Computed properties of Hf3AlN2 (Immm)

This crystal was built from Hf3BN2 (Immm) by replacing B by Al.

Method
We optimised the atoms and lattice with plane-wave r2SCAN in VASP, keeping the symmetry. For comparison we relaxed it with PBEsol (VASP), the machine-learned potential PET-OMAD-S and SOGGA (VASP).

Computing times, on virtual CPUs of a shared Intel Xeon server
Method | k-points | One run
r2SCAN (VASP) | 12×12×12 | not given
r2SCAN (GPAW) | 12×12×12 | 24 min on 8 CPUs
PBEsol (VASP) | 12×12×12 | not given
SOGGA (VASP) | 12×12×12 | not given
revTPSS (VASP) | 12×12×12 | not given
HSE06 (VASP) | 10×10×10 | not given
PET-OMAD-S | n/a | under 1 s on 1 CPU
One run is the wall time to compute the 6-atom cell from scratch, at fixed geometry with those k-points, plus any analysis of its bands, orbitals and charges, which differs between methods. HSE06 (VASP) takes its exact exchange from every second k-point along each axis.

A machine-learned potential finds that this structure, once disturbed, distorts and gains at least 223 meV per atom. SOGGA is a GGA for solids, which keeps the gradient expansion to second order. The density of states is a broadened average over interpolated bands, and can be 20% or more from the value at the Fermi level itself.

Structure
The crystal is orthorhombic, Immm (No. 71), with a = 3.172 Å, b = 5.271 Å, c = 10.585 Å. Its sites are Al 2d (0, 1/2, 0); N 4j (1/2, 0, 0.1563); Hf 2a (0, 0, 0), 4i (0, 0, 0.2919).

Stability
At 0 K, PBEsol finds it unstable against strain.

Properties
Method | Formation energy (eV/atom) | Volume per atom (Å³) | Density of states at E_F (states/eV per atom) | Highest phonon at Γ (cm⁻¹)
r2SCAN | −0.994 | 14.75 | 0.28 | n/a
PBEsol | −0.980 | 14.51 | 0.30 | 557
PET-OMAD-S | −0.965 | 14.41 | n/a | 518
SOGGA | −0.970 | 14.39 | 0.29 | n/a

It has no band gap in r2SCAN, and the states at the Fermi level are mainly Hf d. It has none in HSE06 either.